Relaxed structures: Ti3IrSi4

The amount of Ga in Ti3IrSi4 was varied, by putting it in place of one Si atom (site 1 of 4) in cells of 32, 16 and 8 atoms. In each cell the atoms and the lattice relaxed.

Ga substituting for Si (site 1 of 4) in Ti3IrSi4 (Pm), 6.25% Ga, relaxed in r2SCAN (VASP):
32
Lattice="-4.8186 0 -6.1548 4.9949 0 -6.2901 -4.9067 -7.5661 0.0677" pbc="T T T"
Ti -4.137 -5.675 -11.313
Ti -1.625 -3.71 -10.442
Si -4.007 -7.565 -9.482
Si -4.007 -3.784 -9.482
Si -0.584 -1.88 -9.007
Si -5.511 -5.675 -8.949
Ir 1.96 -1.9 -8.276
Ir -2.947 -1.883 -8.208
Ir -3.075 -5.675 -8.119
Ti -0.571 -3.737 -7.277
Ti -0.574 0 -7.294
Ti -5.481 -3.783 -7.227
Si 1.849 -3.787 -6.62
Si 1.845 -0.017 -6.608
Si -7.964 -7.562 -6.485
Si -3.061 -3.766 -6.541
Si 3.215 -1.892 -6.008
Si -1.679 -5.675 -5.947
Si -1.692 -1.891 -5.94
Si -6.589 -5.675 -5.812
Ti 0.678 -1.89 -5.153
Ti -4.191 -5.675 -5.114
Ti -4.229 -1.893 -5.086
Ti 3.198 -0.005 -4.276
Ti -1.709 -3.778 -4.209
Ti -1.713 -0.073 -4.22
Si -4.097 -7.56 -3.246
Si -4.097 -3.789 -3.246
Si -0.672 -1.903 -2.784
Ga -5.661 -5.675 -2.734
Ir -2.997 -5.675 -1.942
Ti -0.659 -0.046 -1.055

Ga substituting for Si (site 1 of 4) in Ti3IrSi4 (Pm), 6.25% Ga, relaxed in PBE (VASP):
32
Lattice="-4.8473 0 -6.165 5.0178 0 -6.2953 -4.9326 -7.6188 0.0651" pbc="T T T"
Ti -4.158 -5.714 -11.331
Ti -1.641 -3.725 -10.455
Si 0.9 0 -9.568
Si -4.033 -3.81 -9.503
Si -5.553 -5.714 -8.973
Si -0.594 -1.892 -9.019
Ir 1.964 -1.913 -8.287
Ir -2.969 -1.896 -8.222
Ir -3.11 -5.714 -8.127
Ti -0.577 -3.764 -7.285
Ti -5.515 -7.615 -7.239
Ti -5.515 -3.813 -7.239
Si 1.854 -3.814 -6.625
Si 1.849 -0.018 -6.612
Si -8.011 -7.614 -6.495
Si -3.084 -3.792 -6.547
Si 3.238 -1.905 -6.012
Si -1.683 -5.714 -5.945
Si -1.694 -1.904 -5.947
Si -6.618 -5.714 -5.807
Ti 0.685 -1.903 -5.161
Ti -4.208 -5.714 -5.123
Ti -4.247 -1.906 -5.096
Ti 3.212 -0.011 -4.278
Ti -1.72 -3.798 -4.213
Ti -1.726 -0.084 -4.224
Si -4.119 -7.613 -3.258
Si -4.119 -3.816 -3.258
Si -0.679 -1.917 -2.788
Ga -5.708 -5.714 -2.748
Ir -3.016 -5.714 -1.949
Ti -0.663 -0.045 -1.055

Ga substituting for Si (site 1 of 4) in Ti3IrSi4 (Pm), 12.5% Ga, relaxed in r2SCAN (VASP):
16
Lattice="-4.9081 -3.8123 0.0708 4.9081 -3.8123 -0.0708 -0.0924 3.8123 6.2013" pbc="T T T"
Si -1.75 -5.719 0.191
Si -1.781 -1.906 0.415
Ti 0.655 -1.906 1.021
Ti 0.588 -5.719 1.053
Ti 3.103 -3.685 1.918
Ti -1.805 -3.94 1.988
Si 0.719 -3.812 2.895
Si 0.719 0 2.895
Ga -0.837 -1.906 3.37
Si 4.138 -1.906 3.362
Ir 1.782 -1.906 4.233
Ir -3.216 -1.906 4.272
Ti -0.749 -3.888 5.156
Ti -0.749 0.076 5.156
Si 1.677 -0.016 5.808
Si -3.232 0.016 5.878

Ga substituting for Si (site 1 of 4) in Ti3IrSi4 (Pm), 12.5% Ga, relaxed in PBE (VASP):
16
Lattice="-4.9348 -3.8402 0.0681 4.9348 -3.8402 -0.0681 -0.0894 3.8402 6.2081" pbc="T T T"
Si -1.747 -5.76 0.187
Si -1.781 -1.92 0.434
Ti 0.67 -1.92 1.022
Ti 0.599 -5.76 1.053
Ti 3.119 -3.7 1.923
Ti -1.815 -3.98 1.991
Si 0.725 -3.84 2.892
Si 0.725 0 2.892
Ga -0.852 -1.92 3.366
Si 4.158 -1.92 3.366
Ir 1.787 -1.92 4.236
Ir -3.24 -1.92 4.276
Ti -0.751 -3.924 5.161
Ti -0.751 0.083 5.161
Si 1.687 -0.019 5.818
Si -3.248 0.019 5.886

Ga substituting for Si (site 1 of 4) in Ti3IrSi4 (Pm), 25% Ga, relaxed in r2SCAN (VASP) (doubtful):
8
Lattice="0 -3.8347 0 -4.9309 0 0.0752 0.0985 0 -6.2027" pbc="T T T"
Si -1.669 -1.917 -5.91
Ti -4.191 -1.917 -5.101
Ti -1.733 0 -4.236
Si -4.114 0 -3.219
Ga -0.719 -1.917 -2.814
Ir -3.095 -1.917 -1.88
Ti -0.656 0 -1.018
Si -3.153 0 -0.332

Ga substituting for Si (site 1 of 4) in Ti3IrSi4 (Pm), 25% Ga, relaxed in PBE (VASP):
8
Lattice="0 -3.8671 0 -4.9604 0 0.072 0.0949 0 -6.2056" pbc="T T T"
Si -1.672 -1.934 -5.905
Ti -4.211 -1.934 -5.11
Ti -1.75 0 -4.239
Si -4.14 0 -3.231
Ga -0.734 -1.934 -2.819
Ir -3.123 -1.934 -1.882
Ti -0.66 0 -1.015
Si -3.173 0 -0.333
